Hexagonal ScCuMn3O8 from first principles

The starting structure is that of ScMo3ZnO8 (P63mc), with Mo replaced by Mn, and Zn replaced by Cu.

Method
VASP relaxed the atoms and the lattice in PBE+U, with PBE PAW potentials (O, Sc_sv, Mn_pv, Cu), a 520 eV cutoff, Gaussian smearing of 0.05 eV, U = 3.9 eV on Mn d and 5×5×3 k-points along the computed cell's own vectors. r2SCAN was run once at that geometry, with no U, from the same starting spins. The spins are collinear and spin–orbit coupling is left out, so no moment has an orbital part. An atom's moment is the part within a sphere round it, so the atoms' moments needn't add up to the cell's. In a test, such moments on V to Ni lay typically 0.2 to 0.4 μB from measured ordered moments. In a test, a search of spin orders like the one below ended with antiparallel spins for three in four known antiferromagnets, and with parallel ones for seven in eight ferromagnets.

Computing times, on virtual CPUs of a shared Intel Xeon server
Method | k-points | Work | Runs | Total CPU time
PBE+U (VASP) | 5×5×3 | 1 cell of 26 atoms, relaxed | 4 | 2.8 h
r2SCAN (VASP) | 5×5×3 | 1 cell of 26 atoms, fixed geometry | 1 | 2.4 h
A total includes any relaxation, mostly from another method's geometry, and further runs for band edges, spin states, other properties or references, whose cells and meshes can differ.

The PBE+U formation energy is against the pure elements, each relaxed by the same method but with no U on Mn. It includes the fitted corrections of Wang et al. (2021) that the Materials Project uses: −0.687 eV for each O and −1.668 eV for each Mn. In a test on known compounds, such values lay typically 0.05 eV per atom from measured enthalpies, and over 0.18 in one case of ten. It doesn't show whether the crystal is stable against other compounds.

Structure
The crystal is hexagonal, P63mc (No. 186), with a = 5.888 Å, c = 9.518 Å. These and the sites are of the conventional cell, and the computed one has 26 atoms.

Element | Site | Position | Spin moment in PBE+U (μB) | Spin moment in r2SCAN (μB)
O | 6c | 0.3199, 0.1600, 0.1457 | −0.06 | 0.03
O | 6c | 0.0355, 0.5178, 0.3669 | −0.12 | −0.05
O | 2a | 0, 0, 0.3519 | −0.16 | −0.04
O | 2b | 1/3, 2/3, 0.1411 | −0.15 | −0.07
Sc | 2b | 2/3, 1/3, 0.0345 | 0.04 | 0.04
Mn | 6c | 0.1650, 0.3299, 0.2494 | 3.35 | 3.06
Cu | 2b | 2/3, 1/3, 0.4296 | −0.38 | −0.24

Results
Net spin moment of the 26-atom cell: PBE+U gives 18.00 μB, r2SCAN gives 18.00 μB
Formation energy: PBE+U gives −2.124 eV/atom
Volume: PBE+U gives 10.99 Å³ per atom

In PBE+U the state given has antiparallel spins that don't cancel, and a gap at the computed k-points. Its spins started with sizes of 5 μB on Mn and 1 μB on Cu. The crystal was first relaxed from a start with parallel spins, and two other patterns of signs were then tried at that geometry. The first state is the one given. The nearest other had antiparallel spins that don't cancel, with a net moment of 6.00 μB for this cell, and lay 34 meV per atom of Cu or Mn above it. An order that wasn't tried may lie lower. The relaxation kept the symmetry of the atoms and their starting spins. Any distortions of under 0.02 Å were then averaged out.